Crystal record: La2Ag3Al (Cm)

This crystal was built from La2Ag3Zn (Cm) by replacing Zn by Al.

Method
We optimised the atoms and lattice with plane-wave r2SCAN, keeping the symmetry. For comparison we relaxed it with the hybrid HSE06.

Computing times, on virtual CPUs of a shared AMD EPYC server
Method | k-points | One run
r2SCAN | 8×8×6 | 2.1 min on 1 CPU
r2SCAN+SOC | 8×8×6 | 2.6 min on 2 CPUs
HSE06 | 7×7×5 | 1.8 min on 4 CPUs
One run is the wall time to compute the 6-atom cell from scratch, at fixed geometry with those k-points, plus any analysis of its bands, orbitals and charges, which differs between methods.

The plasma energy is the unscreened one, from the bands' slopes on the Fermi surface, which was sampled on a fine grid of its own, and not on the k-mesh. It is not the plasmon's energy, which is shifted by transitions between bands. Among metals that have been measured, Drude fits to optical data mostly come within 10% of such values for simple and noble metals. They are up to about 40% lower for transition metals and their compounds, and lower still for strongly correlated ones. The mean over directions is a root mean square. The resistivity is only the part that phonons cause in a perfect, ordered crystal, by the Boltzmann equation with harmonic phonons and no thermal expansion. In tests, half of 74 compounds measured 1.1 to 2 times r2SCAN's value, or 1.2 to 2.1 times PBEsol's, in part from their defects. A quarter measured more, carbides often several times as much, and a few about a third less than was computed. The mean over directions is the inverse of the mean conductivity, and is near a polycrystal's value. HSE06 tends to make a metal's bands too wide and its moments too large, so a GGA is often nearer to measurement.

Structure
data_La2Ag3Al
_symmetry_space_group_name_H-M 'Cm'
_symmetry_Int_Tables_number 8
_cell_length_a 10.864
_cell_length_b 4.736
_cell_length_c 7.523
_cell_angle_alpha 90
_cell_angle_beta 131.28
_cell_angle_gamma 90
loop_
_atom_site_label
_atom_site_fract_x
_atom_site_fract_y
_atom_site_fract_z
Al1 0.2966 0 0.6054
Ag1 0.643 0 0.437
Ag2 0.619 0 0.8224
Ag3 0.3065 0 0.9957
La1 0.0082 0 0.009
La2 0.9287 0 0.4237

Stability
At 0 K, r2SCAN finds no imaginary vibration in a supercell of 108 atoms.

Properties
Property | Method and value
Formation energy (eV/atom) | r2SCAN gives −0.356, HSE06 gives −0.359
Volume per atom (Å³) | r2SCAN gives 24.24, HSE06 gives 24.57
Resistivity from phonons at 300 K (mean over directions), in μΩ cm | r2SCAN gives 74.5
Drude plasma energy (mean over directions), in eV | r2SCAN gives 2.83

It has no band gap in r2SCAN. It has none in HSE06 either.